Relaxed structures: MgGa2O4

In MgGa2O4, a fraction x of the Mg atoms was replaced by Zn. Every composition used one cell of 14 atoms with 2 of these sites, and the atoms and the lattice relaxed.

MgZnGa4O8 (F-43m), relaxed in PBE (VASP):
{"group": "F-43m", "cell": {"a": 8.46}, "sites": [["Ga", "16e", 0.1244, 0.1244, 0.3756], ["Mg", "4d", 0.25, 0.25, 0.75], ["O", "16e", 0.114, 0.114, 0.614], ["O", "16e", 0.1366, 0.1366, 0.1366], ["Zn", "4a", 0, 0, 0]]}

ZnGa2O4 (Fd-3m), relaxed in PBE (VASP):
{"group": "Fd-3m", "origin": 2, "cell": {"a": 8.464}, "sites": [["Ga", "16c", 0, 0, 0], ["O", "32e", 0.0116, 0.0116, 0.2384], ["Zn", "8b", 0.125, 0.125, 0.625]]}
